Crystal record: CdGaF6 (R-3)

CdGaF6 was built from HgTlF6 (P-1) by replacing Hg by Cd, then replacing Tl by Ga. Relaxed with r2SCAN (GPAW) in place of r2SCAN (our DFT code), this cell has proportions that differ by 3%, so its geometry is uncertain.

The geometry is from r2SCAN (our DFT code, 500 eV cutoff) under symmetry constraints. Single-point runs followed with the hybrid HSE06 (our DFT code) and RPA@r2SCAN (VASP). Values from PBEsol (VASP) follow a separate relaxation.

Computing times, on virtual CPUs of a shared Intel Xeon server
Method | k-points | One run
r2SCAN (our DFT code) | 8×8×8 | 2.7 min on 1 CPU
r2SCAN (GPAW) | 8×8×8 | not given
PBEsol (VASP) | 8×8×8 | not given
r2SCAN+SOC (our DFT code) | 8×8×8 | 2.7 min on 2 CPUs
HSE06 (our DFT code) | 7×7×7 | 2 min on 4 CPUs
HSE12s (our DFT code) | 7×7×7 | 3.3 min on 4 CPUs
RPA@r2SCAN (VASP) | n/a | not given
One run is the wall time to compute the 8-atom cell from scratch, at fixed geometry with those k-points, plus any analysis of its bands, orbitals and charges, which differs between methods. The RPA's time for a cell covers about twenty starts of its program, on the primitive cell and several k-meshes, which count as one run.

The RPA's numerical error is about 5 meV per atom in a crystal with a clear gap and 15 in one without, or at times three times that, so it doesn't resolve smaller differences. HSE06 tends to make a metal's bands too wide and its moments too large, so a GGA is often nearer to measurement. The density of states is a broadened average over interpolated bands, and can be 20% or more from the value at the Fermi level itself.

The crystal is trigonal (R-3). Its primitive cell in POSCAR format:
CdGaF6
1.0
5.081 0.0841 -0.0141
2.4682 4.4399 0.1392
2.532 1.3527 4.7208
F Cd Ga
6 1 1
Direct
0.084 0.3769 0.7683
0.916 0.6231 0.2317
0.2292 0.916 0.2317
0.7708 0.084 0.7683
0.3769 0.7708 0.7683
0.6231 0.2292 0.2317
0.5 0.5 0.5
0 0 0

At 0 K, the machine-learned potential PET-MAD-S 1.6 finds no imaginary vibration in a supercell of 64 atoms.

Formation energy (eV/atom): r2SCAN gives −2.260, PBEsol gives −2.030, RPA@r2SCAN gives −2.066
Volume per atom (Å³): r2SCAN gives 13.09, PBEsol gives 13.35
Density of states at E_F (states/eV per atom): r2SCAN gives 1.14, HSE06 gives 0.94, PBEsol gives 1.27

It has no band gap in r2SCAN, and the states at the Fermi level are mainly F p. It has none in HSE06 or HSE12s either.